Relaxed structures: Zr4C3N

Biaxial strain was applied to Zr4C3N in the (10-10) plane. Positive strain is tensile. Indices refer to the conventional cell of the ordered crystal (R-3m). On the cubic axes of the simpler crystal in which C and N aren't told apart, (10-10) is of the type {211}. The atoms and the rest of the lattice relaxed, so that the only stress is the imposed one.

Zr4C3N (R-3m), relaxed in LAK (VASP):
{"group": "R-3m", "cell": {"a": 3.339, "c": 32.668}, "sites": [["C", "3b", 0, 0, 0.5], ["C", "6c", 0, 0, 0.252], ["N", "3a", 0, 0, 0], ["Zr", "6c", 0, 0, 0.1255], ["Zr", "6c", 0, 0, 0.3762]]}

Zr4C3N (R-3m), -1.6% biaxial strain in the (10-10) plane, relaxed in PBE (VASP):
{"group": "C2/m", "cell": {"a": 5.791, "b": 3.263, "c": 10.81, "beta": 100.36}, "sites": [["C", "2d", 0, 0.5, 0.5], ["C", "4i", 0.2485, 0.5, 0.2449], ["N", "2a", 0, 0, 0], ["Zr", "4i", 0.1227, 0.5, 0.8728], ["Zr", "4i", 0.1259, 0, 0.376]]}

Zr4C3N (R-3m), -0.8% biaxial strain in the (10-10) plane, relaxed in PBE (VASP):
{"group": "C2/m", "cell": {"a": 5.767, "b": 3.289, "c": 10.893, "beta": 100.19}, "sites": [["C", "2d", 0, 0.5, 0.5], ["C", "4i", 0.2484, 0.5, 0.2448], ["N", "2a", 0, 0, 0], ["Zr", "4i", 0.1233, 0.5, 0.8726], ["Zr", "4i", 0.1257, 0, 0.3761]]}

Zr4C3N (R-3m), +0.8% biaxial strain in the (10-10) plane, relaxed in PBE (VASP):
{"group": "C2/m", "cell": {"a": 5.721, "b": 3.343, "c": 11.059, "beta": 99.91}, "sites": [["C", "2d", 0, 0.5, 0.5], ["C", "4i", 0.2481, 0.5, 0.2448], ["N", "2a", 0, 0, 0], ["Zr", "4i", 0.125, 0.5, 0.8721], ["Zr", "4i", 0.1251, 0, 0.3763]]}

Zr4C3N (R-3m), +1.6% biaxial strain in the (10-10) plane, relaxed in PBE (VASP):
{"group": "C2/m", "cell": {"a": 5.698, "b": 3.369, "c": 11.142, "beta": 99.8}, "sites": [["C", "2d", 0, 0.5, 0.5], ["C", "4i", 0.2479, 0.5, 0.2447], ["N", "2a", 0, 0, 0], ["Zr", "4i", 0.1248, 0, 0.3764], ["Zr", "4i", 0.126, 0.5, 0.8719]]}

Zr4C3N (R-3m), +1.6% biaxial strain in the (10-10) plane, relaxed in LAK (VASP):
{"group": "C2/m", "cell": {"a": 5.74, "b": 3.392, "c": 11.229, "beta": 99.86}, "sites": [["C", "2d", 0, 0.5, 0.5], ["C", "4i", 0.2476, 0.5, 0.244], ["N", "2a", 0, 0, 0], ["Zr", "4i", 0.1249, 0, 0.3769], ["Zr", "4i", 0.1259, 0.5, 0.8709]]}

Zr4C3N (R-3m), +1.6% biaxial strain in the (10-10) plane, other dimensions held, relaxed in PBE (VASP):
{"group": "C2/m", "cell": {"a": 5.744, "b": 3.369, "c": 11.146, "beta": 99.89}, "sites": [["C", "2d", 0, 0.5, 0.5], ["C", "4i", 0.248, 0.5, 0.2447], ["N", "2a", 0, 0, 0], ["Zr", "4i", 0.125, 0, 0.3764], ["Zr", "4i", 0.1253, 0.5, 0.8718]]}
